Computed properties of CdHg3Zn3S7 (R3m)

This crystal was built from CdHg3Zn3Te7 (R3m; itself made from HgTe by substitution) by replacing Te by S.

VASP relaxed the cell in r2SCAN, with PBE PAW potentials (S, Zn, Cd, Hg), a 450 eV cutoff, Gaussian smearing of 0.02 eV. That geometry also served for the hybrid HSE06 (VASP). A copy was also relaxed with PBEsol (VASP).

Computing times, on virtual CPUs of a shared Intel Xeon server
Method | k-points | One run
r2SCAN (VASP) | 7×7×7 | 4.4 min on 16 CPUs
PBEsol (VASP) | 7×7×7 | 3.5 min on 4 CPUs
HSE06 (VASP) | 4×4×4 | 35 min on 16 CPUs
One run is the wall time to compute the 14-atom cell from scratch, at fixed geometry with those k-points, plus any analysis of its bands, orbitals and charges, which differs between methods.

Spin-orbit coupling is left out of the properties listed below, though the crystal holds Hg. The formation energy's elemental references include the S8 molecule. Optical values are for the mean permittivity over polarisations, from direct transitions, broadened by 0.1 eV or more, and lack excitons, local fields and phonons. They have a k-mesh of their own (10×10×10), which can leave them a few per cent off. For HSE06 they come from the transitions of r2SCAN, all moved by the difference between the direct gaps, which can jump by a few tenths of an eV where that gap changes its k-point or its bands. The onset of absorption is not the band gap. In tests on known crystals, it was typically 23% too low in PBEsol and 8% too low in r2SCAN, but 9% too high with the hybrid HSE06. In tests on transparent crystals, the index at 589 nm was typically 11% too high in PBEsol and 6% too high in r2SCAN, and 3 or 4% off with the hybrid HSE06.

Property | r2SCAN | HSE06 | PBEsol
Band gap (eV) | 0.67 | 1.28 | 0.26
Formation energy (eV/atom) | −0.580 | n/a | −0.477
Volume per atom (Å³) | 23.07 | n/a | 22.60
Onset of strong absorption (10 per μm), in eV | 2.54 | 2.86 | 2.18
Reflectance at 589 nm (%) | 22.0 | 20.8 | 25.2

In r2SCAN the gap is direct; the valence edge is mainly S p; the conduction edge is mainly Hg s and S s.

data_CdHg3Zn3S7
_symmetry_space_group_name_H-M 'R3m'
_symmetry_Int_Tables_number 160
_cell_length_a 4
_cell_length_b 4
_cell_length_c 69.919
_cell_angle_alpha 90
_cell_angle_beta 90
_cell_angle_gamma 120
loop_
_atom_site_label
_atom_site_fract_x
_atom_site_fract_y
_atom_site_fract_z
Zn1 0 0 0.998
Zn2 0 0 0.1426
Zn3 0 0 0.2881
Cd1 0 0 0.7119
S1 0 0 0.0311
S2 0 0 0.7479
S3 0 0 0.4661
S4 0 0 0.1757
S5 0 0 0.8933
S6 0 0 0.6115
S7 0 0 0.3213
Hg1 0 0 0.4299
Hg2 0 0 0.8573
Hg3 0 0 0.5753